Relaxed structures: AlAs

The amount of Ge in AlAs was varied, by putting it in place of one Al atom in cells of 36, 16 and 8 atoms. In each cell the atoms and the lattice relaxed.

AlAs (P63mc), relaxed in WC (Quantum ESPRESSO):
{"group": "P6_3mc", "cell": {"a": 4.008, "c": 6.589}, "sites": [["Al", "2b", "1/3", "2/3", 0.5002], ["As", "2b", "1/3", "2/3", 0.1258]]}

Ge substituting for Al in AlAs (P63mc), 5.56% Ge, spin-polarized, relaxed in r2SCAN (VASP):
{"group": "R3m", "cell": {"a": 12.054, "c": 19.732}, "sites": [["Al", "3a", 0, 0, 0.1105], ["Al", "3a", 0, 0, 0.4454], ["Al", "9b", 0.1099, 0.555, 0.2782], ["Al", "9b", 0.1101, 0.5551, 0.6117], ["Al", "9b", 0.1108, 0.2217, 0.2777], ["Al", "18c", 0.0013, 0.3338, 0.111], ["As", "3a", 0, 0, 0.3201], ["As", "3a", 0, 0, 0.6504], ["As", "3a", 0, 0, 0.9853], ["As", "9b", 0.1043, 0.5521, 0.4869], ["As", "9b", 0.1108, 0.5554, 0.1532], ["As", "9b", 0.1109, 0.2217, 0.1528], ["As", "18c", 0.0002, 0.3338, 0.9863], ["Ge", "3a", 0, 0, 0.7788]]}

Ge substituting for Al in AlAs (P63mc), 5.56% Ge, spin-polarized, relaxed in PBEsol (GPAW):
{"group": "R3m", "cell": {"a": 12.077, "c": 19.712}, "sites": [["Al", "3a", 0, 0, 0.4436], ["Al", "3a", 0, 0, 0.7791], ["Al", "9b", 0.1098, 0.5549, 0.6121], ["Al", "9b", 0.1102, 0.5551, 0.9449], ["Al", "9b", 0.1107, 0.2214, 0.611], ["Al", "18c", 0.0016, 0.3341, 0.4445], ["As", "3a", 0, 0, 0.3183], ["As", "3a", 0, 0, 0.6536], ["As", "3a", 0, 0, 0.9844], ["As", "9b", 0.1053, 0.5526, 0.8197], ["As", "9b", 0.1107, 0.2215, 0.4859], ["As", "9b", 0.111, 0.5555, 0.4868], ["As", "18c", 0.0002, 0.3328, 0.6528], ["Ge", "3a", 0, 0, 0.1124]]}

Ge substituting for Al in AlAs (P63mc), 12.5% Ge, relaxed in r2SCAN (VASP):
16
Lattice="-4.0317 0.0034 6.5791 4.0317 0.0034 6.5791 4.0317 6.9725 0.0036" pbc="T T T"
As 0.003 2.321 2.466
As 2.016 5.81 2.501
Al 2.016 1.169 3.286
Al 4.045 4.64 3.28
As -2.016 1.236 5.742
As -0.077 4.618 5.743
As 4.109 4.618 5.743
As 2.016 1.168 5.759
Ge 2.016 5.808 6.526
Al 0.004 2.323 6.588
Al 4.028 2.323 6.588
Al 6.047 5.827 6.612
As -0.003 2.324 9.045
As 2.016 5.822 9.06
Al 2.016 1.18 9.864
Al 4.018 4.643 9.859

Ge substituting for Al in AlAs (P63mc), 12.5% Ge, relaxed in PBEsol (GPAW):
16
Lattice="-4.0368 0.0029 6.5744 4.0368 0.0029 6.5744 4.0368 6.9811 0.0031" pbc="T T T"
As 0.002 2.323 2.468
As 2.018 5.817 2.509
Al 2.018 1.166 3.276
Al 4.054 4.646 3.275
As -2.018 1.231 5.746
As -0.077 4.628 5.742
As 4.114 4.628 5.742
As 2.018 1.168 5.752
Ge 2.018 5.811 6.506
Al 0.007 2.326 6.584
Al 4.03 2.326 6.584
Al 6.055 5.839 6.615
As -0.002 2.326 9.043
As 2.018 5.827 9.035
Al 4.02 4.649 9.849
Al 2.018 1.182 9.861

Ge substituting for Al in AlAs (P63mc), 25% Ge, relaxed in r2SCAN (VASP):
8
Lattice="4.0709 0 0 -2.0354 -3.5255 0 0 0 -13.0389" pbc="T T T"
As 2.035 -1.175 -10.568
Al 0 -2.35 -9.801
As 0 -2.35 -7.335
Al 2.035 -1.175 -6.531
As 2.035 -1.175 -4.058
Al 0 -2.35 -3.278
As 0 -2.35 -0.803
Ge 2.035 -1.175 -0.029

Ge substituting for Al in AlAs (P63mc), 25% Ge, relaxed in PBEsol (GPAW):
8
Lattice="4.0905 0 0 -2.0453 -3.5425 0 0 0 -12.9315" pbc="T T T"
As 2.045 -1.181 -10.483
Al 0 -2.362 -9.74
As 0 -2.362 -7.271
Al 2.045 -1.181 -6.487
As 2.045 -1.181 -4.01
Al 0 -2.362 -3.255
As 0 -2.362 -0.773
Ge 2.045 -1.181 -0.034

Ge substituting for Al in AlAs (P63mc), 25% Ge, relaxed in WC (Quantum ESPRESSO):
8
Lattice="4.0855 0 0 -2.0428 -3.5382 0 0 0 -12.9519" pbc="T T T"
As 2.043 -1.179 -10.497
Al 0 -2.359 -9.749
As 0 -2.359 -7.282
Al 2.043 -1.179 -6.496
As 2.043 -1.179 -4.02
Al 0 -2.359 -3.263
As 0 -2.359 -0.782
Ge 2.043 -1.179 -0.031

Ge substituting for Al in AlAs (P63mc), 25% Ge, relaxed in MS2 (GPAW):
8
Lattice="4.0804 0 0 -2.0402 -3.5338 0 0 0 -12.9341" pbc="T T T"
As 2.04 -1.178 -10.505
Al 0 -2.356 -9.753
As 0 -2.356 -7.282
Al 2.04 -1.178 -6.479
As 2.04 -1.178 -4.005
Al 0 -2.356 -3.231
As 0 -2.356 -0.759
Ge 2.04 -1.178 -0.047
